Relaxed structures: V6WSi

In V6WSi, every V atom was replaced by Cr, Nb, Hf or Ta. Each began in the structure of V6WSi, and the atoms and the lattice relaxed within its symmetry.

V6WSi (Pm-3), relaxed in PBEsol (our DFT code):
{"group": "Pm-3", "cell": {"a": 4.728}, "sites": [["Si", "1b", 0.5, 0.5, 0.5], ["V", "6f", 0, 0.5, 0.2518], ["W", "1a", 0, 0, 0]]}

V6WSi (Pm-3), relaxed in rev-vdW-DF2 (Quantum ESPRESSO):
{"group": "Pm-3", "cell": {"a": 4.753}, "sites": [["Si", "1b", 0.5, 0.5, 0.5], ["V", "6f", 0, 0.5, 0.2518], ["W", "1a", 0, 0, 0]]}

V6WSi (Pm-3), relaxed in BEEF-vdW (VASP):
{"group": "Pm-3", "cell": {"a": 4.784}, "sites": [["Si", "1b", 0.5, 0.5, 0.5], ["V", "6f", 0, 0.5, 0.252], ["W", "1a", 0, 0, 0]]}

V6WSi (Pm-3), relaxed in r2SCAN+rVV10 (our DFT code):
{"group": "Pm-3", "cell": {"a": 4.747}, "sites": [["Si", "1b", 0.5, 0.5, 0.5], ["V", "6f", 0, 0.5, 0.2513], ["W", "1a", 0, 0, 0]]}

V6WSi (Pm-3), relaxed in HSE06 (our DFT code):
{"group": "Pm-3", "cell": {"a": 4.74}, "sites": [["Si", "1b", 0.5, 0.5, 0.5], ["V", "6f", 0, 0.5, 0.2502], ["W", "1a", 0, 0, 0]]}

V6WSi (Pm-3), relaxed in HSEsol (our DFT code):
{"group": "Pm-3", "cell": {"a": 4.703}, "sites": [["Si", "1b", 0.5, 0.5, 0.5], ["V", "6f", 0, 0.5, 0.2503], ["W", "1a", 0, 0, 0]]}

V6WSi (Pm-3), relaxed in optB88-vdW (CP2K):
{"group": "Pm-3", "cell": {"a": 4.775}, "sites": [["Si", "1b", 0.5, 0.5, 0.5], ["V", "6f", 0, 0.5, 0.2514], ["W", "1a", 0, 0, 0]]}

Cr6WSi (Pm-3), relaxed in PBEsol (our DFT code):
{"group": "Pm-3", "cell": {"a": 4.574}, "sites": [["Cr", "6f", 0, 0.5, 0.2623], ["Si", "1b", 0.5, 0.5, 0.5], ["W", "1a", 0, 0, 0]]}

Cr6WSi (Pm-3), relaxed in BEEF-vdW (VASP):
{"group": "Pm-3", "cell": {"a": 4.626}, "sites": [["Cr", "6f", 0, 0.5, 0.2616], ["Si", "1b", 0.5, 0.5, 0.5], ["W", "1a", 0, 0, 0]]}

Cr6WSi (Pm-3), relaxed in r2SCAN+rVV10 (our DFT code):
{"group": "Pm-3", "cell": {"a": 4.583}, "sites": [["Cr", "6f", 0, 0.5, 0.2625], ["Si", "1b", 0.5, 0.5, 0.5], ["W", "1a", 0, 0, 0]]}

Cr6WSi (Pm-3), relaxed in HSE06 (our DFT code):
{"group": "Pm-3", "cell": {"a": 4.568}, "sites": [["Cr", "6f", 0, 0.5, 0.2671], ["Si", "1b", 0.5, 0.5, 0.5], ["W", "1a", 0, 0, 0]]}

Cr6WSi (Pm-3), relaxed in HSEsol (our DFT code):
{"group": "Pm-3", "cell": {"a": 4.536}, "sites": [["Cr", "6f", 0, 0.5, 0.2673], ["Si", "1b", 0.5, 0.5, 0.5], ["W", "1a", 0, 0, 0]]}

Nb6WSi (Pm-3), relaxed in PBEsol (our DFT code):
{"group": "Pm-3", "cell": {"a": 5.118}, "sites": [["Nb", "6f", 0, 0.5, 0.248], ["Si", "1b", 0.5, 0.5, 0.5], ["W", "1a", 0, 0, 0]]}

Nb6WSi (Pm-3), relaxed in BEEF-vdW (VASP):
{"group": "Pm-3", "cell": {"a": 5.174}, "sites": [["Nb", "6f", 0, 0.5, 0.2482], ["Si", "1b", 0.5, 0.5, 0.5], ["W", "1a", 0, 0, 0]]}

Nb6WSi (Pm-3), relaxed in r2SCAN+rVV10 (our DFT code):
{"group": "Pm-3", "cell": {"a": 5.145}, "sites": [["Nb", "6f", 0, 0.5, 0.2473], ["Si", "1b", 0.5, 0.5, 0.5], ["W", "1a", 0, 0, 0]]}

Nb6WSi (Pm-3), relaxed in HSE06 (our DFT code):
{"group": "Pm-3", "cell": {"a": 5.142}, "sites": [["Nb", "6f", 0, 0.5, 0.2456], ["Si", "1b", 0.5, 0.5, 0.5], ["W", "1a", 0, 0, 0]]}

Nb6WSi (Pm-3), relaxed in HSEsol (our DFT code):
{"group": "Pm-3", "cell": {"a": 5.109}, "sites": [["Nb", "6f", 0, 0.5, 0.2457], ["Si", "1b", 0.5, 0.5, 0.5], ["W", "1a", 0, 0, 0]]}

Hf6WSi (Pm-3), relaxed in PBEsol (our DFT code):
{"group": "Pm-3", "cell": {"a": 5.357}, "sites": [["Hf", "6f", 0, 0.5, 0.25], ["Si", "1b", 0.5, 0.5, 0.5], ["W", "1a", 0, 0, 0]]}

Hf6WSi (Pm-3), relaxed in BEEF-vdW (VASP):
{"group": "Pm-3", "cell": {"a": 5.434}, "sites": [["Hf", "6f", 0, 0.5, 0.2488], ["Si", "1b", 0.5, 0.5, 0.5], ["W", "1a", 0, 0, 0]]}

Hf6WSi (Pm-3), relaxed in r2SCAN+rVV10 (our DFT code):
{"group": "Pm-3", "cell": {"a": 5.395}, "sites": [["Hf", "6f", 0, 0.5, 0.2487], ["Si", "1b", 0.5, 0.5, 0.5], ["W", "1a", 0, 0, 0]]}

Hf6WSi (Pm-3), relaxed in HSE06 (our DFT code):
{"group": "Pm-3", "cell": {"a": 5.457}, "sites": [["Hf", "6f", 0, 0.5, 0.2455], ["Si", "1b", 0.5, 0.5, 0.5], ["W", "1a", 0, 0, 0]]}

Hf6WSi (Pm-3), relaxed in HSEsol (our DFT code):
{"group": "Pm-3", "cell": {"a": 5.395}, "sites": [["Hf", "6f", 0, 0.5, 0.2473], ["Si", "1b", 0.5, 0.5, 0.5], ["W", "1a", 0, 0, 0]]}

Ta6WSi (Pm-3), relaxed in PBEsol (our DFT code):
{"group": "Pm-3", "cell": {"a": 5.13}, "sites": [["Si", "1b", 0.5, 0.5, 0.5], ["Ta", "6f", 0, 0.5, 0.248], ["W", "1a", 0, 0, 0]]}

Ta6WSi (Pm-3), relaxed in rev-vdW-DF2 (Quantum ESPRESSO):
{"group": "Pm-3", "cell": {"a": 5.152}, "sites": [["Si", "1b", 0.5, 0.5, 0.5], ["Ta", "6f", 0, 0.5, 0.248], ["W", "1a", 0, 0, 0]]}

Ta6WSi (Pm-3), relaxed in BEEF-vdW (VASP):
{"group": "Pm-3", "cell": {"a": 5.19}, "sites": [["Si", "1b", 0.5, 0.5, 0.5], ["Ta", "6f", 0, 0.5, 0.2481], ["W", "1a", 0, 0, 0]]}

Ta6WSi (Pm-3), relaxed in r2SCAN+rVV10 (our DFT code):
{"group": "Pm-3", "cell": {"a": 5.148}, "sites": [["Si", "1b", 0.5, 0.5, 0.5], ["Ta", "6f", 0, 0.5, 0.2476], ["W", "1a", 0, 0, 0]]}

Ta6WSi (Pm-3), relaxed in HSE06 (our DFT code):
{"group": "Pm-3", "cell": {"a": 5.165}, "sites": [["Si", "1b", 0.5, 0.5, 0.5], ["Ta", "6f", 0, 0.5, 0.2468], ["W", "1a", 0, 0, 0]]}

Ta6WSi (Pm-3), relaxed in HSEsol (our DFT code):
{"group": "Pm-3", "cell": {"a": 5.13}, "sites": [["Si", "1b", 0.5, 0.5, 0.5], ["Ta", "6f", 0, 0.5, 0.2469], ["W", "1a", 0, 0, 0]]}

Ta6WSi (Pm-3), relaxed in optB88-vdW (CP2K):
{"group": "Pm-3", "cell": {"a": 5.18}, "sites": [["Si", "1b", 0.5, 0.5, 0.5], ["Ta", "6f", 0, 0.5, 0.2478], ["W", "1a", 0, 0, 0]]}

Nb6WSi (Pm-3), held on the lattice of V6WSi, relaxed in r2SCAN (our DFT code):
{"group": "Pm-3", "cell": {"a": 4.758}, "sites": [["Nb", "6f", 0, 0.5, 0.251], ["Si", "1b", 0.5, 0.5, 0.5], ["W", "1a", 0, 0, 0]]}

Nb6WSi (Pm-3), held on the lattice of V6WSi, relaxed in PBEsol (our DFT code):
{"group": "Pm-3", "cell": {"a": 4.728}, "sites": [["Nb", "6f", 0, 0.5, 0.2515], ["Si", "1b", 0.5, 0.5, 0.5], ["W", "1a", 0, 0, 0]]}

Nb6WSi (Pm-3), held on the lattice of V6WSi, relaxed in BEEF-vdW (VASP):
{"group": "Pm-3", "cell": {"a": 4.784}, "sites": [["Nb", "6f", 0, 0.5, 0.2514], ["Si", "1b", 0.5, 0.5, 0.5], ["W", "1a", 0, 0, 0]]}

Nb6WSi (Pm-3), held on the lattice of V6WSi, relaxed in r2SCAN+rVV10 (our DFT code):
{"group": "Pm-3", "cell": {"a": 4.747}, "sites": [["Nb", "6f", 0, 0.5, 0.2511], ["Si", "1b", 0.5, 0.5, 0.5], ["W", "1a", 0, 0, 0]]}

Nb6WSi (Pm-3), held on the lattice of V6WSi, relaxed in HSE06 (our DFT code):
{"group": "Pm-3", "cell": {"a": 4.74}, "sites": [["Nb", "6f", 0, 0.5, 0.2507], ["Si", "1b", 0.5, 0.5, 0.5], ["W", "1a", 0, 0, 0]]}

Nb6WSi (Pm-3), held on the lattice of V6WSi, relaxed in HSEsol (our DFT code):
{"group": "Pm-3", "cell": {"a": 4.703}, "sites": [["Nb", "6f", 0, 0.5, 0.2509], ["Si", "1b", 0.5, 0.5, 0.5], ["W", "1a", 0, 0, 0]]}
